Relaxed structures: MgScPt2Ga2

In MgScPt2Ga2, every Mg atom was replaced by Al, Ag or In. Each began in the structure of MgScPt2Ga2, and the atoms and the lattice relaxed within its symmetry.

MgScPt2Ga2 (P-3m1), unstable to distortion according to a learned potential, relaxed in r2SCAN (VASP):
{"group": "P-3m1", "cell": {"a": 4.366, "c": 6.059}, "sites": [["Ga", "2d", "1/3", "2/3", 0.7356], ["Mg", "1b", 0, 0, 0.5], ["Pt", "2d", "1/3", "2/3", 0.2551], ["Sc", "1a", 0, 0, 0]]}

MgScPt2Ga2 (P-3m1), unstable to distortion according to a learned potential, relaxed in PBEsol (GPAW):
{"group": "P-3m1", "cell": {"a": 4.374, "c": 5.943}, "sites": [["Ga", "2d", "1/3", "2/3", 0.7434], ["Mg", "1b", 0, 0, 0.5], ["Pt", "2d", "1/3", "2/3", 0.252], ["Sc", "1a", 0, 0, 0]]}

MgScPt2Ga2 (P-3m1), unstable to distortion according to a learned potential, relaxed in r2SCAN-L (VASP):
{"group": "P-3m1", "cell": {"a": 4.385, "c": 6.05}, "sites": [["Ga", "2d", "1/3", "2/3", 0.7368], ["Mg", "1b", 0, 0, 0.5], ["Pt", "2d", "1/3", "2/3", 0.2543], ["Sc", "1a", 0, 0, 0]]}

AlScPt2Ga2 (P-3m1), unstable to distortion according to a learned potential, relaxed in PBEsol (GPAW):
{"group": "P-3m1", "cell": {"a": 4.342, "c": 5.833}, "sites": [["Al", "1b", 0, 0, 0.5], ["Ga", "2d", "1/3", "2/3", 0.7513], ["Pt", "2d", "1/3", "2/3", 0.2702], ["Sc", "1a", 0, 0, 0]]}

AlScPt2Ga2 (P-3m1), unstable to distortion according to a learned potential, relaxed in r2SCAN-L (VASP):
{"group": "P-3m1", "cell": {"a": 4.353, "c": 5.929}, "sites": [["Al", "1b", 0, 0, 0.5], ["Ga", "2d", "1/3", "2/3", 0.7476], ["Pt", "2d", "1/3", "2/3", 0.2725], ["Sc", "1a", 0, 0, 0]]}

AgScPt2Ga2 (P-3m1), unstable to distortion according to a learned potential, relaxed in PBEsol (GPAW):
{"group": "P-3m1", "cell": {"a": 4.374, "c": 5.842}, "sites": [["Ag", "1b", 0, 0, 0.5], ["Ga", "2d", "1/3", "2/3", 0.7338], ["Pt", "2d", "1/3", "2/3", 0.2555], ["Sc", "1a", 0, 0, 0]]}

AgScPt2Ga2 (P-3m1), unstable to distortion according to a learned potential, relaxed in r2SCAN-L (VASP):
{"group": "P-3m1", "cell": {"a": 4.396, "c": 5.993}, "sites": [["Ag", "1b", 0, 0, 0.5], ["Ga", "2d", "1/3", "2/3", 0.7334], ["Pt", "2d", "1/3", "2/3", 0.2529], ["Sc", "1a", 0, 0, 0]]}

InScPt2Ga2 (P-3m1), unstable to distortion according to a learned potential, relaxed in PBEsol (GPAW):
{"group": "P-3m1", "cell": {"a": 4.388, "c": 6.109}, "sites": [["Ga", "2d", "1/3", "2/3", 0.7825], ["In", "1b", 0, 0, 0.5], ["Pt", "2d", "1/3", "2/3", 0.2462], ["Sc", "1a", 0, 0, 0]]}

InScPt2Ga2 (P-3m1), unstable to distortion according to a learned potential, relaxed in r2SCAN-L (VASP):
{"group": "P-3m1", "cell": {"a": 4.411, "c": 6.273}, "sites": [["Ga", "2d", "1/3", "2/3", 0.7834], ["In", "1b", 0, 0, 0.5], ["Pt", "2d", "1/3", "2/3", 0.2417], ["Sc", "1a", 0, 0, 0]]}

AlScPt2Ga2 (P-3m1), held on the lattice of MgScPt2Ga2, relaxed in r2SCAN (VASP):
{"group": "P-3m1", "cell": {"a": 4.366, "c": 6.059}, "sites": [["Al", "1b", 0, 0, 0.5], ["Ga", "2d", "1/3", "2/3", 0.7375], ["Pt", "2d", "1/3", "2/3", 0.2747], ["Sc", "1a", 0, 0, 0]]}

AlScPt2Ga2 (P-3m1), held on the lattice of MgScPt2Ga2, relaxed in PBEsol (GPAW):
{"group": "P-3m1", "cell": {"a": 4.374, "c": 5.943}, "sites": [["Al", "1b", 0, 0, 0.5], ["Ga", "2d", "1/3", "2/3", 0.7484], ["Pt", "2d", "1/3", "2/3", 0.2718], ["Sc", "1a", 0, 0, 0]]}

AlScPt2Ga2 (P-3m1), held on the lattice of MgScPt2Ga2, relaxed in r2SCAN-L (VASP):
{"group": "P-3m1", "cell": {"a": 4.385, "c": 6.05}, "sites": [["Al", "1b", 0, 0, 0.5], ["Ga", "2d", "1/3", "2/3", 0.7381], ["Pt", "2d", "1/3", "2/3", 0.2742], ["Sc", "1a", 0, 0, 0]]}
